Crystal record: Ag2In2SeS3 (C2)

This crystal was derived from AgInSe2 (I-42d) by replacing 75% of the Se by S in an ordered pattern.

Method
The geometry is from PBE (VASP, 450 eV cutoff) under symmetry constraints. Values from the machine-learned potential SevenNet-0 follow a separate relaxation.

Computing times, on virtual CPUs of a shared server
Method | k-points | One run
PBE (VASP) | 5×5×5 | 5 min on 1 CPU
SevenNet-0 | n/a | under 1 s on 1 CPU
One run is the wall time to compute the 8-atom cell from scratch, at fixed geometry with those k-points, plus any analysis of its bands, orbitals and charges, which differs between methods.

The formation energy's elemental references include the S8 molecule.

Structure
Monoclinic, C2 (No. 5), with a = 13.064 Å, b = 5.961 Å, c = 6.018 Å, β = 117.1°
S 4c (0.2510, 0.381, 0.238), 2a (0, 0.869, 0)
Se 2b (0, 0.374, 1/2)
Ag 4c (0.1328, 0.116, 0.367)
In 4c (0.3741, 0.132, 0.121)

In has 3 S at 2.51 to 2.52 and 1 Se at 2.62 Å; Ag has 3 S at 2.56 to 2.58 and 1 Se at 2.70 Å.

Stability
At 0 K, SevenNet-0 finds no imaginary vibration in a supercell of 64 atoms.

Properties
Method | Band gap (eV) | Formation energy (eV/atom) | Volume per atom (Å³) | Bulk modulus (GPa)
PBE | 0.24 | −0.429 | 26.09 | n/a
SevenNet-0 | n/a | −0.435 | 26.23 | 47

The PBE gap is so narrow that the bands may be crossed or inverted.